Relaxed structures: Ga3AlSb4

In Ga3AlSb4, every Al atom was replaced by B or In. Each began in the structure of Ga3AlSb4, and the atoms and the lattice relaxed within its symmetry.

Ga3BSb4 (P3m1), relaxed in PBEsol (Quantum ESPRESSO):
{"group": "P3m1", "cell": {"a": 4.14, "c": 13.808}, "sites": [["B", "1a", 0, 0, 0.7524], ["Ga", "1a", 0, 0, 0.251], ["Ga", "1c", "2/3", "1/3", 0.5122], ["Ga", "1c", "2/3", "1/3", 0.9903], ["Sb", "1a", 0, 0, 0.4414], ["Sb", "1a", 0, 0, 0.9188], ["Sb", "1c", "2/3", "1/3", 0.1802], ["Sb", "1c", "2/3", "1/3", 0.7036]]}
